Relaxed structures: TlI

In TlI, every I atom was replaced by Cl or Br. Each began in the structure of TlI, and the atoms and the lattice relaxed within its symmetry.

TlBr (Pm-3m), held on the lattice of TlI, relaxed in PBEsol (Quantum ESPRESSO):
{"group": "Pm-3m", "cell": {"a": 4.129}, "sites": [["Br", "1b", 0.5, 0.5, 0.5], ["Tl", "1a", 0, 0, 0]]}
